Relaxed structures: La2Ga2TeSe3

In La2Ga2TeSe3, every Ga atom was replaced by Al or In. Each began in the structure of La2Ga2TeSe3, and the atoms and the lattice relaxed within its symmetry.

La2Ga2TeSe3 (Pm), relaxed in r2SCAN (our DFT code):
{"group": "Pm", "cell": {"a": 6.002, "b": 4.281, "c": 8.12, "beta": 90.36}, "sites": [["Ga", "1b", 0.4758, 0.5, 0.854], ["Ga", "1b", 0.534, 0.5, 0.3301], ["La", "1a", 0.1256, 0, 0.0018], ["La", "1a", 0.8691, 0, 0.4922], ["Se", "1a", 0.6227, 0, 0.1402], ["Se", "1b", 0.1204, 0.5, 0.2769], ["Se", "1b", 0.8789, 0.5, 0.7802], ["Te", "1a", 0.3734, 0, 0.6363]]}

La2Ga2TeSe3 (Pm), relaxed in optPBE-vdW (VASP):
{"group": "Pm", "cell": {"a": 6.041, "b": 4.361, "c": 8.101, "beta": 90.42}, "sites": [["Ga", "1b", 0.481, 0.5, 0.8644], ["Ga", "1b", 0.5291, 0.5, 0.3394], ["La", "1a", 0.1225, 0, 0.9995], ["La", "1a", 0.8715, 0, 0.4903], ["Se", "1a", 0.6226, 0, 0.1362], ["Se", "1b", 0.1124, 0.5, 0.2728], ["Se", "1b", 0.886, 0.5, 0.7756], ["Te", "1a", 0.3749, 0, 0.6337]]}

La2Ga2TeSe3 (Pm), relaxed in r2SCAN+SOC (our DFT code):
{"group": "Pm", "cell": {"a": 6.002, "b": 4.281, "c": 8.12, "beta": 90.36}, "sites": [["Ga", "1b", 0.4757, 0.5, 0.8542], ["Ga", "1b", 0.5341, 0.5, 0.3301], ["La", "1a", 0.1257, 0, 0.0018], ["La", "1a", 0.8691, 0, 0.4922], ["Se", "1a", 0.6228, 0, 0.1402], ["Se", "1b", 0.1205, 0.5, 0.2769], ["Se", "1b", 0.8788, 0.5, 0.7802], ["Te", "1a", 0.3734, 0, 0.6362]]}

La2Ga2TeSe3 (Pm), relaxed in TPSSh (VASP):
{"group": "Pm", "cell": {"a": 5.984, "b": 4.285, "c": 8.023, "beta": 90.42}, "sites": [["Ga", "1b", 0.4788, 0.5, 0.8623], ["Ga", "1b", 0.5309, 0.5, 0.3377], ["La", "1a", 0.124, 0, 0.9994], ["La", "1a", 0.8708, 0, 0.4902], ["Se", "1a", 0.6221, 0, 0.1363], ["Se", "1b", 0.1169, 0.5, 0.275], ["Se", "1b", 0.8816, 0.5, 0.7773], ["Te", "1a", 0.3748, 0, 0.6337]]}

La2Ga2TeSe3 (Pm), relaxed in vdW-DF2 (SIESTA):
{"group": "Pm", "cell": {"a": 6.214, "b": 4.589, "c": 8.351, "beta": 90.39}, "sites": [["Ga", "1b", 0.4845, 0.5, 0.8684], ["Ga", "1b", 0.5257, 0.5, 0.344], ["La", "1a", 0.1138, 0, 0.0001], ["La", "1a", 0.8757, 0, 0.4906], ["Se", "1a", 0.6265, 0, 0.136], ["Se", "1b", 0.1066, 0.5, 0.2672], ["Se", "1b", 0.8924, 0.5, 0.7716], ["Te", "1a", 0.3748, 0, 0.6338]]}

La2Al2TeSe3 (Pm), relaxed in PBEsol (our DFT code):
{"group": "Pm", "cell": {"a": 5.988, "b": 4.162, "c": 7.94, "beta": 90.33}, "sites": [["Al", "1b", 0.4842, 0.5, 0.8562], ["Al", "1b", 0.5267, 0.5, 0.3264], ["La", "1a", 0.1227, 0, 0.0023], ["La", "1a", 0.8728, 0, 0.4945], ["Se", "1a", 0.616, 0, 0.1354], ["Se", "1b", 0.117, 0.5, 0.281], ["Se", "1b", 0.8823, 0.5, 0.7827], ["Te", "1a", 0.3782, 0, 0.6333]]}

La2Al2TeSe3 (Pm), relaxed in optPBE-vdW (VASP):
{"group": "Pm", "cell": {"a": 6.089, "b": 4.239, "c": 8.197, "beta": 90.25}, "sites": [["Al", "1b", 0.4794, 0.5, 0.8499], ["Al", "1b", 0.5311, 0.5, 0.3225], ["La", "1a", 0.124, 0, 0.0037], ["La", "1a", 0.8712, 0, 0.4954], ["Se", "1a", 0.6187, 0, 0.1394], ["Se", "1b", 0.1218, 0.5, 0.2811], ["Se", "1b", 0.8782, 0.5, 0.7842], ["Te", "1a", 0.3757, 0, 0.6357]]}

La2Al2TeSe3 (Pm), relaxed in r2SCAN+SOC (our DFT code):
{"group": "Pm", "cell": {"a": 6.061, "b": 4.193, "c": 8.19, "beta": 90.26}, "sites": [["Al", "1b", 0.4795, 0.5, 0.8444], ["Al", "1b", 0.5304, 0.5, 0.318], ["La", "1a", 0.126, 0, 0.0045], ["La", "1a", 0.8696, 0, 0.4959], ["Se", "1a", 0.6187, 0, 0.1426], ["Se", "1b", 0.125, 0.5, 0.2827], ["Se", "1b", 0.8755, 0.5, 0.7865], ["Te", "1a", 0.3752, 0, 0.6372]]}

La2Al2TeSe3 (Pm), relaxed in TPSSh (VASP):
{"group": "Pm", "cell": {"a": 6.045, "b": 4.183, "c": 8.089, "beta": 90.27}, "sites": [["Al", "1b", 0.4796, 0.5, 0.8494], ["Al", "1b", 0.5307, 0.5, 0.3213], ["La", "1a", 0.1245, 0, 0.0035], ["La", "1a", 0.8707, 0, 0.4953], ["Se", "1a", 0.6188, 0, 0.1387], ["Se", "1b", 0.1235, 0.5, 0.2829], ["Se", "1b", 0.8766, 0.5, 0.7852], ["Te", "1a", 0.3756, 0, 0.6353]]}

La2Al2TeSe3 (Pm), relaxed in HSE06 (VASP):
{"group": "Pm", "cell": {"a": 6.029, "b": 4.171, "c": 8.12, "beta": 90.28}, "sites": [["Al", "1b", 0.4791, 0.5, 0.8472], ["Al", "1b", 0.5309, 0.5, 0.3202], ["La", "1a", 0.125, 0, 0.004], ["La", "1a", 0.8707, 0, 0.4957], ["Se", "1a", 0.6182, 0, 0.1406], ["Se", "1b", 0.124, 0.5, 0.2827], ["Se", "1b", 0.8763, 0.5, 0.7855], ["Te", "1a", 0.3757, 0, 0.6361]]}

La2Al2TeSe3 (Pm), relaxed in vdW-DF2 (SIESTA):
{"group": "Pm", "cell": {"a": 6.243, "b": 4.375, "c": 8.554, "beta": 90.06}, "sites": [["Al", "1b", 0.4733, 0.5, 0.8459], ["Al", "1b", 0.5367, 0.5, 0.3216], ["La", "1a", 0.1198, 0, 0.0047], ["La", "1a", 0.8729, 0, 0.4963], ["Se", "1a", 0.6234, 0, 0.1423], ["Se", "1b", 0.1265, 0.5, 0.279], ["Se", "1b", 0.8738, 0.5, 0.7843], ["Te", "1a", 0.3736, 0, 0.6377]]}

La2In2TeSe3 (Pm), relaxed in PBEsol (our DFT code):
{"group": "Pm", "cell": {"a": 6.062, "b": 4.393, "c": 7.984, "beta": 90.45}, "sites": [["In", "1b", 0.497, 0.5, 0.8894], ["In", "1b", 0.5127, 0.5, 0.3627], ["La", "1a", 0.1083, 0, 0.9929], ["La", "1a", 0.8835, 0, 0.4857], ["Se", "1a", 0.6231, 0, 0.1282], ["Se", "1b", 0.09, 0.5, 0.2611], ["Se", "1b", 0.9057, 0.5, 0.7632], ["Te", "1a", 0.3797, 0, 0.6287]]}

La2In2TeSe3 (Pm), relaxed in optPBE-vdW (VASP):
{"group": "Pm", "cell": {"a": 6.199, "b": 4.506, "c": 8.176, "beta": 90.3}, "sites": [["In", "1b", 0.4943, 0.5, 0.8893], ["In", "1b", 0.5148, 0.5, 0.3631], ["La", "1a", 0.1062, 0, 0.9931], ["La", "1a", 0.8831, 0, 0.486], ["Se", "1a", 0.6287, 0, 0.1277], ["Se", "1b", 0.0926, 0.5, 0.261], ["Se", "1b", 0.9038, 0.5, 0.7637], ["Te", "1a", 0.3767, 0, 0.6279]]}

La2In2TeSe3 (Pm), relaxed in r2SCAN+SOC (our DFT code):
{"group": "Pm", "cell": {"a": 6.164, "b": 4.43, "c": 8.162, "beta": 90.22}, "sites": [["In", "1b", 0.4887, 0.5, 0.8778], ["In", "1b", 0.5213, 0.5, 0.351], ["La", "1a", 0.1104, 0, 0.9971], ["La", "1a", 0.881, 0, 0.4901], ["Se", "1a", 0.6239, 0, 0.1302], ["Se", "1b", 0.0989, 0.5, 0.2667], ["Se", "1b", 0.8985, 0.5, 0.7699], ["Te", "1a", 0.3775, 0, 0.6291]]}

La2In2TeSe3 (Pm), relaxed in TPSSh (VASP):
{"group": "Pm", "cell": {"a": 6.136, "b": 4.432, "c": 8.092, "beta": 90.4}, "sites": [["In", "1b", 0.4911, 0.5, 0.8845], ["In", "1b", 0.5183, 0.5, 0.3577], ["La", "1a", 0.1099, 0, 0.9946], ["La", "1a", 0.882, 0, 0.4876], ["Se", "1a", 0.6248, 0, 0.1285], ["Se", "1b", 0.0952, 0.5, 0.264], ["Se", "1b", 0.9008, 0.5, 0.7664], ["Te", "1a", 0.3779, 0, 0.6284]]}

La2In2TeSe3 (Pm), relaxed in HSE06 (VASP):
{"group": "Pm", "cell": {"a": 6.133, "b": 4.413, "c": 8.136, "beta": 90.22}, "sites": [["In", "1b", 0.4879, 0.5, 0.8772], ["In", "1b", 0.5218, 0.5, 0.3509], ["La", "1a", 0.1097, 0, 0.9974], ["La", "1a", 0.8816, 0, 0.4905], ["Se", "1a", 0.6243, 0, 0.1303], ["Se", "1b", 0.0982, 0.5, 0.2669], ["Se", "1b", 0.8992, 0.5, 0.7693], ["Te", "1a", 0.3772, 0, 0.6293]]}

La2In2TeSe3 (Pm), relaxed in vdW-DF2 (SIESTA):
{"group": "Pm", "cell": {"a": 6.436, "b": 4.683, "c": 8.447, "beta": 90.12}, "sites": [["In", "1b", 0.4937, 0.5, 0.893], ["In", "1b", 0.5138, 0.5, 0.3683], ["La", "1a", 0.0911, 0, 0.9927], ["La", "1a", 0.8888, 0, 0.4851], ["Se", "1a", 0.6414, 0, 0.1271], ["Se", "1b", 0.0945, 0.5, 0.2583], ["Se", "1b", 0.9033, 0.5, 0.7609], ["Te", "1a", 0.3734, 0, 0.6263]]}

La2Al2TeSe3 (Pm), held on the lattice of La2Ga2TeSe3, relaxed in r2SCAN (our DFT code):
{"group": "Pm", "cell": {"a": 6.002, "b": 4.281, "c": 8.12, "beta": 90.36}, "sites": [["Al", "1b", 0.4794, 0.5, 0.8452], ["Al", "1b", 0.5305, 0.5, 0.3181], ["La", "1a", 0.1251, 0, 0.0045], ["La", "1a", 0.8702, 0, 0.495], ["Se", "1a", 0.6181, 0, 0.1434], ["Se", "1b", 0.1224, 0.5, 0.2816], ["Se", "1b", 0.8779, 0.5, 0.7853], ["Te", "1a", 0.3763, 0, 0.6387]]}

La2Al2TeSe3 (Pm), held on the lattice of La2Ga2TeSe3, relaxed in PBEsol (our DFT code):
{"group": "Pm", "cell": {"a": 5.927, "b": 4.236, "c": 7.92, "beta": 90.44}, "sites": [["Al", "1b", 0.4839, 0.5, 0.8566], ["Al", "1b", 0.5271, 0.5, 0.3263], ["La", "1a", 0.1215, 0, 0.0023], ["La", "1a", 0.8737, 0, 0.4936], ["Se", "1a", 0.6156, 0, 0.1369], ["Se", "1b", 0.1142, 0.5, 0.2796], ["Se", "1b", 0.8848, 0.5, 0.7813], ["Te", "1a", 0.3793, 0, 0.6352]]}

La2Al2TeSe3 (Pm), held on the lattice of La2Ga2TeSe3, relaxed in optPBE-vdW (VASP):
{"group": "Pm", "cell": {"a": 6.041, "b": 4.362, "c": 8.101, "beta": 90.42}, "sites": [["Al", "1b", 0.4801, 0.5, 0.8516], ["Al", "1b", 0.5303, 0.5, 0.3236], ["La", "1a", 0.1234, 0, 0.0032], ["La", "1a", 0.8716, 0, 0.494], ["Se", "1a", 0.6177, 0, 0.1404], ["Se", "1b", 0.1188, 0.5, 0.2795], ["Se", "1b", 0.8808, 0.5, 0.7826], ["Te", "1a", 0.3773, 0, 0.637]]}

La2Al2TeSe3 (Pm), held on the lattice of La2Ga2TeSe3, relaxed in r2SCAN+SOC (our DFT code):
{"group": "Pm", "cell": {"a": 6.002, "b": 4.281, "c": 8.119, "beta": 90.36}, "sites": [["Al", "1b", 0.4795, 0.5, 0.8454], ["Al", "1b", 0.5305, 0.5, 0.3181], ["La", "1a", 0.1251, 0, 0.0044], ["La", "1a", 0.8702, 0, 0.4949], ["Se", "1a", 0.6181, 0, 0.1433], ["Se", "1b", 0.1224, 0.5, 0.2816], ["Se", "1b", 0.8779, 0.5, 0.7853], ["Te", "1a", 0.3763, 0, 0.6387]]}

La2Al2TeSe3 (Pm), held on the lattice of La2Ga2TeSe3, relaxed in TPSSh (VASP):
{"group": "Pm", "cell": {"a": 5.984, "b": 4.284, "c": 8.025, "beta": 90.42}, "sites": [["Al", "1b", 0.4794, 0.5, 0.8504], ["Al", "1b", 0.5308, 0.5, 0.3215], ["La", "1a", 0.1234, 0, 0.0035], ["La", "1a", 0.8716, 0, 0.4943], ["Se", "1a", 0.6181, 0, 0.1398], ["Se", "1b", 0.1206, 0.5, 0.2815], ["Se", "1b", 0.8791, 0.5, 0.7838], ["Te", "1a", 0.377, 0, 0.6369]]}

La2Al2TeSe3 (Pm), held on the lattice of La2Ga2TeSe3, relaxed in HSE06 (VASP):
{"group": "Pm", "cell": {"a": 5.978, "b": 4.27, "c": 8.072, "beta": 90.36}, "sites": [["Al", "1b", 0.4791, 0.5, 0.8478], ["Al", "1b", 0.531, 0.5, 0.3203], ["La", "1a", 0.1242, 0, 0.004], ["La", "1a", 0.8712, 0, 0.4947], ["Se", "1a", 0.6177, 0, 0.1419], ["Se", "1b", 0.1214, 0.5, 0.2813], ["Se", "1b", 0.8787, 0.5, 0.7841], ["Te", "1a", 0.3768, 0, 0.6377]]}

La2Al2TeSe3 (Pm), held on the lattice of La2Ga2TeSe3, relaxed in vdW-DF2 (SIESTA):
{"group": "Pm", "cell": {"a": 6.214, "b": 4.589, "c": 8.351, "beta": 90.38}, "sites": [["Al", "1b", 0.4781, 0.5, 0.8498], ["Al", "1b", 0.532, 0.5, 0.3257], ["La", "1a", 0.1213, 0, 0.0035], ["La", "1a", 0.8718, 0, 0.4939], ["Se", "1a", 0.622, 0, 0.1432], ["Se", "1b", 0.1214, 0.5, 0.276], ["Se", "1b", 0.8785, 0.5, 0.7809], ["Te", "1a", 0.375, 0, 0.6387]]}
